Computed properties of LaFePS (P4/nmm)

The starting structure is that of LaFeAsO (P4/nmm), with As replaced by P and O replaced by S.

We optimised the atoms and lattice with plane-wave PBEsol in VASP, keeping the symmetry. For comparison we relaxed it with the machine-learned potential MACE-MPA-0.

Computing times, on virtual CPUs of a shared server
Method | k-points | One run
PBEsol (VASP) | 10×10×4 | 2.5 min on 4 CPUs
r2SCAN (VASP) | 10×10×4 | 19 min on 4 CPUs
MACE-MPA-0 | n/a | under 1 s on 1 CPU
One run is the wall time to compute the 8-atom cell from scratch, at fixed geometry with those k-points, plus any analysis of its bands, orbitals and charges, which differs between methods.

A machine-learned potential finds that this structure, once disturbed, distorts and gains at least 23 meV per atom. The density of states is a broadened average over interpolated bands, and can be 20% or more from the value at the Fermi level itself. The properties listed below are for a state with no moment on Fe. The formation energy's elemental references include orthorhombic P and the S8 molecule.

Tetragonal, P4/nmm (No. 129, origin choice 1), with a = 3.867 Å, c = 9.471 Å
P 2c (0, 1/2, 0.385)
S 2a (0, 0, 0)
Fe 2b (0, 0, 1/2)
La 2c (1/2, 0, 0.227)

Method | Formation energy (eV/atom) | Volume per atom (Å³) | Bulk modulus (GPa) | Density of states at E_F (states/eV per atom)
PBEsol | −1.184 | 17.70 | n/a | 0.55
MACE-MPA-0 | −1.097 | 17.94 | 114 | n/a

It has no band gap in PBEsol.

At 0 K, MACE-MPA-0 finds it unstable, with imaginary vibration in a supercell of 32 atoms (down to 113i cm⁻¹).